Relaxed structures: HfZrTiO6

In HfZrTiO6, every Ti atom was replaced by Si, V or Ge. Each began in the structure of HfZrTiO6, and the atoms and the lattice relaxed within its symmetry.

HfZrTiO6 (P3m1), unstable to distortion according to a learned potential, relaxed in PBEsol (VASP):
{"group": "P3m1", "cell": {"a": 3.529, "c": 8.495}, "sites": [["Hf", "1c", "2/3", "1/3", 0.3421], ["O", "1a", 0, 0, 0.2568], ["O", "1a", 0, 0, 0.7372], ["O", "1b", "1/3", "2/3", 0.4281], ["O", "1b", "1/3", "2/3", 0.9039], ["O", "1c", "2/3", "1/3", 0.082], ["O", "1c", "2/3", "1/3", 0.5935], ["Ti", "1b", "1/3", "2/3", 0.6648], ["Zr", "1a", 0, 0, 0.9916]]}

HfZrSiO6 (P3m1), unstable to distortion according to a learned potential, relaxed in PBEsol (VASP):
{"group": "P3m1", "cell": {"a": 3.541, "c": 8.12}, "sites": [["Hf", "1c", "2/3", "1/3", 0.3525], ["O", "1a", 0, 0, 0.2648], ["O", "1a", 0, 0, 0.7245], ["O", "1b", "1/3", "2/3", 0.4479], ["O", "1b", "1/3", "2/3", 0.8831], ["O", "1c", "2/3", "1/3", 0.0739], ["O", "1c", "2/3", "1/3", 0.6074], ["Si", "1b", "1/3", "2/3", 0.6653], ["Zr", "1a", 0, 0, 0.9807]]}

HfZrGeO6 (P3m1), unstable to distortion according to a learned potential, relaxed in PBEsol (VASP):
{"group": "P3m1", "cell": {"a": 3.515, "c": 8.572}, "sites": [["Ge", "1b", "1/3", "2/3", 0.6649], ["Hf", "1c", "2/3", "1/3", 0.3427], ["O", "1a", 0, 0, 0.2566], ["O", "1a", 0, 0, 0.7376], ["O", "1b", "1/3", "2/3", 0.4322], ["O", "1b", "1/3", "2/3", 0.8996], ["O", "1c", "2/3", "1/3", 0.0818], ["O", "1c", "2/3", "1/3", 0.5934], ["Zr", "1a", 0, 0, 0.9913]]}

HfZrSiO6 (P3m1), held on the lattice of HfZrTiO6, relaxed in PBEsol (VASP):
{"group": "P3m1", "cell": {"a": 3.529, "c": 8.495}, "sites": [["Hf", "1c", "2/3", "1/3", 0.3561], ["O", "1a", 0, 0, 0.2672], ["O", "1a", 0, 0, 0.7282], ["O", "1b", "1/3", "2/3", 0.452], ["O", "1b", "1/3", "2/3", 0.8791], ["O", "1c", "2/3", "1/3", 0.0716], ["O", "1c", "2/3", "1/3", 0.6033], ["Si", "1b", "1/3", "2/3", 0.6652], ["Zr", "1a", 0, 0, 0.9774]]}
